Relaxed structures: In3AlAsSb3

In In3AlAsSb3, one As atom in 4 was replaced by S or Ge. All runs used one cell of 32 atoms, in which the atoms and the lattice relaxed.

In3AlAsSb3 (Amm2), relaxed in optPBE-vdW (VASP):
{"group": "Amm2", "cell": {"a": 4.552, "b": 9.131, "c": 12.89}, "sites": [["Al", "2b", 0.5, 0, 0.0004], ["As", "2a", 0, 0, 0.375], ["In", "2b", 0.5, 0, 0.492], ["In", "4d", 0, 0.2419, 0.2543], ["Sb", "2a", 0, 0, 0.8834], ["Sb", "4e", 0.5, 0.2418, 0.1203]]}

In3AlAsSb3 (Amm2), relaxed in r2SCAN+D3(BJ) (our DFT code):
{"group": "Amm2", "cell": {"a": 4.463, "b": 8.942, "c": 12.623}, "sites": [["Al", "2b", 0.5, 0, 0], ["As", "2a", 0, 0, 0.3754], ["In", "2b", 0.5, 0, 0.4919], ["In", "4d", 0, 0.2415, 0.2544], ["Sb", "2a", 0, 0, 0.8829], ["Sb", "4e", 0.5, 0.2421, 0.1205]]}

In3AlAsSb3 (Amm2), relaxed in HSE06 (our DFT code):
{"group": "Amm2", "cell": {"a": 4.481, "b": 8.97, "c": 12.69}, "sites": [["Al", "2b", 0.5, 0, 0.9999], ["As", "2a", 0, 0, 0.3755], ["In", "2b", 0.5, 0, 0.4921], ["In", "4d", 0, 0.2414, 0.2542], ["Sb", "2a", 0, 0, 0.8827], ["Sb", "4e", 0.5, 0.242, 0.1207]]}

S substituting for As in In3AlAsSb3 (Amm2), 1 in 4, relaxed in r2SCAN (our DFT code):
{"group": "Imm2", "cell": {"a": 9.002, "b": 18.004, "c": 12.68}, "sites": [["Al", "4d", 0, 0.1246, 0.0006], ["Al", "4d", 0, 0.3741, 0.0002], ["As", "2b", 0, 0.5, 0.3756], ["As", "4d", 0, 0.2513, 0.374], ["In", "4c", 0.2411, 0.5, 0.2548], ["In", "4c", 0.2425, 0, 0.2556], ["In", "4d", 0, 0.1269, 0.4898], ["In", "4d", 0, 0.3759, 0.4925], ["In", "8e", 0.2422, 0.2508, 0.2536], ["S", "2a", 0, 0, 0.376], ["Sb", "2a", 0, 0, 0.883], ["Sb", "2b", 0, 0.5, 0.8854], ["Sb", "4d", 0, 0.2494, 0.8829], ["Sb", "8e", 0.2413, 0.1249, 0.1219], ["Sb", "8e", 0.243, 0.3759, 0.1194]]}

S substituting for As in In3AlAsSb3 (Amm2), 1 in 4, relaxed in PBEsol (our DFT code):
{"group": "Imm2", "cell": {"a": 8.962, "b": 17.922, "c": 12.61}, "sites": [["Al", "4d", 0, 0.1246, 0.0005], ["Al", "4d", 0, 0.3739, 0], ["As", "2b", 0, 0.5, 0.376], ["As", "4d", 0, 0.2518, 0.3741], ["In", "4c", 0.2411, 0.5, 0.255], ["In", "4c", 0.2421, 0, 0.2553], ["In", "4d", 0, 0.1268, 0.4891], ["In", "4d", 0, 0.3761, 0.4934], ["In", "8e", 0.2422, 0.2514, 0.2537], ["S", "2a", 0, 0, 0.3754], ["Sb", "2a", 0, 0, 0.8828], ["Sb", "2b", 0, 0.5, 0.8853], ["Sb", "4d", 0, 0.2492, 0.8825], ["Sb", "8e", 0.2413, 0.1253, 0.1224], ["Sb", "8e", 0.2436, 0.3762, 0.1191]]}

S substituting for As in In3AlAsSb3 (Amm2), 1 in 4, relaxed in optPBE-vdW (VASP):
{"group": "Imm2", "cell": {"a": 9.141, "b": 18.268, "c": 12.88}, "sites": [["Al", "4d", 0, 0.1247, 0.0006], ["Al", "4d", 0, 0.374, 0.0001], ["As", "2b", 0, 0.5, 0.3758], ["As", "4d", 0, 0.2519, 0.3739], ["In", "4c", 0.2415, 0.5, 0.2551], ["In", "4c", 0.2426, 0, 0.2545], ["In", "4d", 0, 0.1271, 0.4898], ["In", "4d", 0, 0.3762, 0.4938], ["In", "8e", 0.2425, 0.2515, 0.2537], ["S", "2a", 0, 0, 0.3749], ["Sb", "2a", 0, 0, 0.8836], ["Sb", "2b", 0, 0.5, 0.8859], ["Sb", "4d", 0, 0.2492, 0.8832], ["Sb", "8e", 0.2402, 0.1256, 0.122], ["Sb", "8e", 0.2425, 0.3763, 0.1188]]}

S substituting for As in In3AlAsSb3 (Amm2), 1 in 4, relaxed in r2SCAN+D3(BJ) (our DFT code):
{"group": "Imm2", "cell": {"a": 8.955, "b": 17.919, "c": 12.61}, "sites": [["Al", "4d", 0, 0.1246, 0.0006], ["Al", "4d", 0, 0.374, 0.0002], ["As", "2b", 0, 0.5, 0.3757], ["As", "4d", 0, 0.2514, 0.374], ["In", "4c", 0.2413, 0.5, 0.2548], ["In", "4c", 0.2426, 0, 0.2556], ["In", "4d", 0, 0.1269, 0.4892], ["In", "4d", 0, 0.3759, 0.4926], ["In", "8e", 0.2423, 0.251, 0.2536], ["S", "2a", 0, 0, 0.3759], ["Sb", "2a", 0, 0, 0.8831], ["Sb", "2b", 0, 0.5, 0.8855], ["Sb", "4d", 0, 0.2493, 0.883], ["Sb", "8e", 0.2414, 0.125, 0.1221], ["Sb", "8e", 0.2433, 0.376, 0.1192]]}

S substituting for As in In3AlAsSb3 (Amm2), 1 in 4, relaxed in HSE06 (our DFT code):
{"group": "Imm2", "cell": {"a": 8.995, "b": 17.973, "c": 12.68}, "sites": [["Al", "4d", 0, 0.1246, 0.0005], ["Al", "4d", 0, 0.374, 0.9999], ["As", "2b", 0, 0.5, 0.3759], ["As", "4d", 0, 0.2511, 0.3738], ["In", "4c", 0.241, 0.5, 0.255], ["In", "4c", 0.2424, 0, 0.2553], ["In", "4d", 0, 0.1269, 0.4904], ["In", "4d", 0, 0.3757, 0.493], ["In", "8e", 0.2422, 0.2509, 0.2536], ["S", "2a", 0, 0, 0.3756], ["Sb", "2a", 0, 0, 0.8827], ["Sb", "2b", 0, 0.5, 0.885], ["Sb", "4d", 0, 0.2493, 0.8825], ["Sb", "8e", 0.2411, 0.1251, 0.122], ["Sb", "8e", 0.2426, 0.376, 0.1194]]}

Ge substituting for As in In3AlAsSb3 (Amm2), 1 in 4, relaxed in r2SCAN (our DFT code):
{"group": "Imm2", "cell": {"a": 8.923, "b": 17.963, "c": 12.773}, "sites": [["Al", "4d", 0, 0.1255, 0.9993], ["Al", "4d", 0, 0.3755, 0.0005], ["As", "2b", 0, 0.5, 0.3753], ["As", "4d", 0, 0.2491, 0.3771], ["Ge", "2a", 0, 0, 0.3782], ["In", "4c", 0.236, 0, 0.2532], ["In", "4c", 0.2413, 0.5, 0.2532], ["In", "4d", 0, 0.1228, 0.4906], ["In", "4d", 0, 0.3746, 0.4895], ["In", "8e", 0.2399, 0.2492, 0.2548], ["Sb", "2a", 0, 0, 0.8832], ["Sb", "2b", 0, 0.5, 0.8821], ["Sb", "4d", 0, 0.2507, 0.883], ["Sb", "8e", 0.2428, 0.374, 0.1221], ["Sb", "8e", 0.2434, 0.1248, 0.1202]]}

Ge substituting for As in In3AlAsSb3 (Amm2), 1 in 4, relaxed in PBEsol (our DFT code):
{"group": "Imm2", "cell": {"a": 8.879, "b": 17.885, "c": 12.707}, "sites": [["Al", "4d", 0, 0.1256, 0.9992], ["Al", "4d", 0, 0.3756, 0.0003], ["As", "2b", 0, 0.5, 0.3754], ["As", "4d", 0, 0.2489, 0.3773], ["Ge", "2a", 0, 0, 0.3783], ["In", "4c", 0.2361, 0, 0.2532], ["In", "4c", 0.2414, 0.5, 0.2531], ["In", "4d", 0, 0.1229, 0.4908], ["In", "4d", 0, 0.3746, 0.4894], ["In", "8e", 0.2399, 0.2491, 0.2548], ["Sb", "2a", 0, 0, 0.883], ["Sb", "2b", 0, 0.5, 0.8814], ["Sb", "4d", 0, 0.2508, 0.8827], ["Sb", "8e", 0.2432, 0.374, 0.1223], ["Sb", "8e", 0.2438, 0.1248, 0.1204]]}

Ge substituting for As in In3AlAsSb3 (Amm2), 1 in 4, relaxed in optPBE-vdW (VASP):
{"group": "Imm2", "cell": {"a": 9.067, "b": 18.235, "c": 12.969}, "sites": [["Al", "4d", 0, 0.1255, 0.9996], ["Al", "4d", 0, 0.3756, 0.001], ["As", "2b", 0, 0.5, 0.3749], ["As", "4d", 0, 0.2489, 0.3768], ["Ge", "2a", 0, 0, 0.3778], ["In", "4c", 0.2364, 0, 0.2532], ["In", "4c", 0.2419, 0.5, 0.2531], ["In", "4d", 0, 0.1227, 0.4907], ["In", "4d", 0, 0.3746, 0.4894], ["In", "8e", 0.2404, 0.2491, 0.2549], ["Sb", "2a", 0, 0, 0.8838], ["Sb", "2b", 0, 0.5, 0.8826], ["Sb", "4d", 0, 0.2508, 0.8836], ["Sb", "8e", 0.2427, 0.374, 0.1218], ["Sb", "8e", 0.2432, 0.1248, 0.1199]]}

Ge substituting for As in In3AlAsSb3 (Amm2), 1 in 4, relaxed in r2SCAN+D3(BJ) (our DFT code):
{"group": "Imm2", "cell": {"a": 8.876, "b": 17.872, "c": 12.709}, "sites": [["Al", "4d", 0, 0.1255, 0.9993], ["Al", "4d", 0, 0.3755, 0.0004], ["As", "2b", 0, 0.5, 0.3753], ["As", "4d", 0, 0.2491, 0.3772], ["Ge", "2a", 0, 0, 0.3783], ["In", "4c", 0.236, 0, 0.2533], ["In", "4c", 0.2414, 0.5, 0.2532], ["In", "4d", 0, 0.1228, 0.4906], ["In", "4d", 0, 0.3746, 0.4894], ["In", "8e", 0.24, 0.2492, 0.2549], ["Sb", "2a", 0, 0, 0.8832], ["Sb", "2b", 0, 0.5, 0.8819], ["Sb", "4d", 0, 0.2507, 0.883], ["Sb", "8e", 0.2428, 0.374, 0.1221], ["Sb", "8e", 0.2435, 0.1248, 0.1202]]}

Ge substituting for As in In3AlAsSb3 (Amm2), 1 in 4, relaxed in HSE06 (our DFT code):
{"group": "Imm2", "cell": {"a": 8.943, "b": 17.891, "c": 12.766}, "sites": [["Al", "4d", 0, 0.1254, 0.9996], ["Al", "4d", 0, 0.3756, 0.0008], ["As", "2b", 0, 0.5, 0.3751], ["As", "4d", 0, 0.2491, 0.3766], ["Ge", "2a", 0, 0, 0.3773], ["In", "4c", 0.2367, 0, 0.2544], ["In", "4c", 0.2411, 0.5, 0.2535], ["In", "4d", 0, 0.1229, 0.4912], ["In", "4d", 0, 0.3746, 0.4901], ["In", "8e", 0.2401, 0.2491, 0.255], ["Sb", "2a", 0, 0, 0.8825], ["Sb", "2b", 0, 0.5, 0.8815], ["Sb", "4d", 0, 0.2507, 0.8825], ["Sb", "8e", 0.2427, 0.374, 0.1217], ["Sb", "8e", 0.2434, 0.1247, 0.1197]]}
